Relaxed structures: Ba3SrTa2O9

In Ba3SrTa2O9, one O atom in 18 (5-fold site) was replaced by N or F. All runs used one cell of 30 atoms, in which the atoms and the lattice relaxed.

Ba3SrTa2O9 (P63/m), relaxed in r2SCAN:
{"group": "P6_3/m", "cell": {"a": 6.084, "c": 15.461}, "sites": [["Ba", "2a", 0, 0, 0.25], ["Ba", "4f", "1/3", "2/3", 0.1194], ["O", "6h", 0.0453, 0.5696, 0.75], ["O", "12i", 0.1146, 0.3551, 0.5986], ["Sr", "2b", 0, 0, 0], ["Ta", "4f", "1/3", "2/3", 0.6544]]}

N substituting for O (5-fold site) in Ba3SrTa2O9 (P63/m), 1 in 18, spin-polarized, relaxed in r2SCAN:
30
Lattice="6.1087 -0.0018 0 -3.056 5.2857 0 0 0 15.4198" pbc="T T T"
O 4.258 0.658 1.444
O 1.431 1.311 1.488
O 3.442 3.488 1.592
Ba -0.011 3.529 1.776
Ta 3.041 1.785 2.361
N 2.773 0.217 3.855
O 4.51 2.186 3.855
O 1.86 2.777 3.855
Ba 3.039 5.263 3.855
Ta 3.041 1.785 5.349
Ba -0.011 3.529 5.933
O 3.442 3.488 6.118
O 1.431 1.311 6.222
O 4.258 0.658 6.266
Sr -3.053 5.283 7.713
O -0.386 1.858 9.242
O 1.626 3.98 9.22
O -1.214 4.658 9.21
Ba 3.063 1.74 9.545
Ta 0.009 3.505 10.088
O 1.177 2.493 11.565
O -1.456 3.013 11.565
O 0.303 5.024 11.565
Ba 3.061 5.267 11.565
Ta 0.009 3.505 13.042
Ba 3.063 1.74 13.585
O -0.386 1.858 13.887
O 1.626 3.98 13.91
O -1.214 4.658 13.92
Sr -3.053 5.283 15.417

N substituting for O (5-fold site) in Ba3SrTa2O9 (P63/m), 1 in 18, spin-polarized, relaxed in PBEsol:
30
Lattice="6.056 -0.0093 0 -3.0361 5.2429 0 0 0 15.4167" pbc="T T T"
O 4.186 0.651 1.4
O 1.369 1.317 1.515
O 3.423 3.492 1.636
Ba -0.013 3.515 1.826
Ta 2.997 1.771 2.361
N 2.765 0.242 3.854
O 4.483 2.145 3.854
O 1.821 2.793 3.854
Ba 3.016 5.218 3.854
Ta 2.997 1.771 5.348
Ba -0.013 3.515 5.882
O 3.423 3.492 6.072
O 1.369 1.317 6.193
O 4.186 0.651 6.308
Sr 3.024 5.225 7.712
O 1.641 3.914 9.229
O -1.199 4.625 9.211
O -0.397 1.806 9.265
Ba 3.044 1.707 9.588
Ta 0.014 3.46 10.089
O 1.177 2.441 11.563
O -1.457 2.984 11.563
O 0.317 4.978 11.563
Ba -3.019 5.213 11.563
Ta 0.014 3.46 13.036
Ba 3.044 1.707 13.537
O -0.397 1.806 13.86
O 1.641 3.914 13.896
O -1.199 4.625 13.914
Sr 3.024 5.225 15.413

F substituting for O (5-fold site) in Ba3SrTa2O9 (P63/m), 1 in 18, relaxed in r2SCAN:
30
Lattice="6.1332 -0.0082 0.0118 -3.0737 5.3397 0.0749 0.0283 0.2346 15.119" pbc="T T T"
O 3.212 2.9 0.933
Ba -0.075 3.526 1.267
O 4.424 0.355 1.734
O 1.637 0.486 1.701
Ta 3.071 1.615 2.244
O 1.819 2.475 3.585
O 4.344 2.278 3.681
Ba 0.012 0.34 3.882
F 2.833 0.077 4.218
Ta 3.007 2.12 5.271
O 3.273 3.835 5.946
O 1.401 1.643 6.157
O 4.235 1.115 6.287
Ba -0.04 3.887 6.602
Sr -0.027 0.277 7.629
O 1.562 4.183 8.968
O -1.225 4.825 8.967
O -0.408 2.084 9.127
Ba 3.061 1.971 9.381
Ta 0.009 3.747 10.048
Ba 0.051 0.235 11.345
O 0.276 5.403 11.336
O 1.243 2.693 11.412
O -1.51 3.259 11.47
Ta 0.059 3.848 12.799
Ba 3.11 2.057 13.37
O 1.71 4.439 13.586
O -1.123 4.995 13.811
O -0.216 2.298 13.954
Sr 3.092 5.514 15.18

F substituting for O (5-fold site) in Ba3SrTa2O9 (P63/m), 1 in 18, relaxed in PBEsol:
30
Lattice="6.0891 -0.0124 0.0066 -3.0554 5.3084 0.0833 0.0155 0.251 15.029" pbc="T T T"
O 3.205 2.852 0.892
Ba -0.083 3.505 1.253
O 4.409 0.314 1.736
O 1.633 0.426 1.7
Ta 3.054 1.585 2.225
O 1.787 2.455 3.533
O 4.311 2.25 3.666
Ba 0.022 0.363 3.854
F 2.785 0.078 4.226
Ta 2.957 2.122 5.237
O 3.242 3.844 5.897
O 1.32 1.689 6.096
O 4.141 1.111 6.299
Ba -0.065 3.894 6.579
Sr -0.043 0.299 7.575
O 1.557 4.148 8.908
O -1.22 4.834 8.909
O -0.445 2.077 9.08
Ba 3.026 1.967 9.333
Ta 0.002 3.738 9.988
Ba 0.047 0.248 11.269
O 1.219 2.667 11.344
O 0.283 5.39 11.273
O -1.517 3.277 11.416
Ta 0.061 3.841 12.734
Ba 3.088 2.063 13.281
O 1.737 4.407 13.483
O -1.089 5.002 13.766
O -0.23 2.299 13.89
Sr 3.062 5.489 15.097
